Relaxed structures: K2TaNbO6

A uniaxial stress strained K2TaNbO6 along [001]. Positive strain is tensile. The atoms and the rest of the lattice relaxed, so that the only stress is the imposed one.

K2TaNbO6 (Pm), +1.5% uniaxial strain along [001], relaxed in PBEsol (Quantum ESPRESSO):
{"group": "Pm", "cell": {"a": 3.983, "b": 3.969, "c": 8.107, "beta": 90.07}, "sites": [["K", "1b", 0.5174, 0.5, 0.2432], ["K", "1b", 0.5192, 0.5, 0.7445], ["Nb", "1a", 0.0064, 0, 0.0001], ["O", "1a", 0.0238, 0, 0.2336], ["O", "1a", 0.024, 0, 0.7336], ["O", "1a", 0.5228, 0, 0.4842], ["O", "1a", 0.5286, 0, 0.9851], ["O", "1b", 0.0228, 0.5, 0.4835], ["O", "1b", 0.0309, 0.5, 0.9849], ["Ta", "1a", 0.0199, 0, 0.4993]]}

K2TaNbO6 (Pm), +3% uniaxial strain along [001], relaxed in PBEsol (Quantum ESPRESSO):
{"group": "Pm", "cell": {"a": 3.968, "b": 3.96, "c": 8.227, "beta": 90.07}, "sites": [["K", "1b", 0.5182, 0.5, 0.2451], ["K", "1b", 0.5204, 0.5, 0.7467], ["Nb", "1a", 0.0101, 0, 0.0035], ["O", "1a", 0.0225, 0, 0.2311], ["O", "1a", 0.0227, 0, 0.7309], ["O", "1a", 0.5217, 0, 0.4826], ["O", "1a", 0.5275, 0, 0.984], ["O", "1b", 0.0215, 0.5, 0.4819], ["O", "1b", 0.0305, 0.5, 0.9839], ["Ta", "1a", 0.021, 0, 0.5024]]}

K2TaNbO6 (Pm), +4.5% uniaxial strain along [001], relaxed in PBEsol (Quantum ESPRESSO):
{"group": "Pm", "cell": {"a": 3.956, "b": 3.951, "c": 8.347, "beta": 90.06}, "sites": [["K", "1b", 0.5192, 0.5, 0.247], ["K", "1b", 0.5211, 0.5, 0.7489], ["Nb", "1a", 0.0144, 0, 0.0063], ["O", "1a", 0.0217, 0, 0.2286], ["O", "1a", 0.022, 0, 0.7282], ["O", "1a", 0.5212, 0, 0.4811], ["O", "1a", 0.5257, 0, 0.9831], ["O", "1b", 0.021, 0.5, 0.4808], ["O", "1b", 0.0283, 0.5, 0.9831], ["Ta", "1a", 0.0213, 0, 0.5048]]}

K2TaNbO6 (Pm), +4.5% uniaxial strain along [001], other dimensions held, relaxed in PBEsol (Quantum ESPRESSO):
{"group": "Pm", "cell": {"a": 4.003, "b": 3.978, "c": 8.347, "beta": 90.05}, "sites": [["K", "1b", 0.5168, 0.5, 0.2471], ["K", "1b", 0.5199, 0.5, 0.748], ["Nb", "1a", 0.0069, 0, 0.0057], ["O", "1a", 0.0224, 0, 0.2282], ["O", "1a", 0.0228, 0, 0.7276], ["O", "1a", 0.5218, 0, 0.4827], ["O", "1a", 0.531, 0, 0.9842], ["O", "1b", 0.0215, 0.5, 0.4811], ["O", "1b", 0.0325, 0.5, 0.9835], ["Ta", "1a", 0.0204, 0, 0.504]]}
